Crystal record: CaLaAlO4 (I4mm)

This crystal was modelled from SrLaInO4 (I4mm; itself made from SrLaAlO4 by substitution) by replacing Sr by Ca, then replacing In by Al.

We optimised the atoms and lattice with plane-wave PBE in Quantum ESPRESSO, keeping the symmetry. We then ran the hybrid HSE06@PBE (GPAW) and PBEsol (GPAW) on the result. For comparison we relaxed it with the machine-learned potential MACE-MPA-0.

Computing times, on virtual CPUs of a shared server
Method | k-points | One run
PBE (Quantum ESPRESSO) | 6×6×6 | not given
PBEsol (GPAW) | 6×6×6 | 4.3 min on 2 CPUs
HSE06@PBE (GPAW) | 4×4×4 | 7.4 min on 2 CPUs
MACE-MPA-0 | n/a | under 1 s on 1 CPU
One run is the wall time to compute the 7-atom cell from scratch, at fixed geometry with those k-points, plus any analysis of its bands, orbitals and charges, which differs between methods.

In PBEsol, the valence edge lies off the points of symmetry and was only roughly located, which at times puts the hole mass 10% or more off.

Tetragonal, I4mm (No. 107), with a = 3.732 Å, c = 12.346 Å
O 2a (0, 0, 0.1696), 2a (0, 0, 0.8356), 4b (0, 1/2, 0.0010)
Ca 2a (0, 0, 0.3592)
Al 2a (0, 0, 0.9896)
La 2a (0, 0, 0.6441)

Al has 6 O at 1.87 to 2.22 Å.

Property | Method and value
Band gap (eV) | PBE gives 3.07, HSE06@PBE gives 4.95, PBEsol gives 2.97
Formation energy (eV/atom) | PBE gives −3.162, MACE-MPA-0 gives −3.346
Volume per atom (Å³) | PBE gives 12.28, MACE-MPA-0 gives 12.29
Bulk modulus (GPa) | MACE-MPA-0 gives 159
Harmonic-mean electron mass (m_e) | PBEsol gives 0.653
Harmonic-mean hole mass (m_e) | PBEsol gives 1.38

In PBE the gap is indirect; the valence edge is mainly O p; the conduction edge is mainly La d and La f.

At 0 K, MACE-MPA-0 finds no imaginary vibration in a supercell of 56 atoms.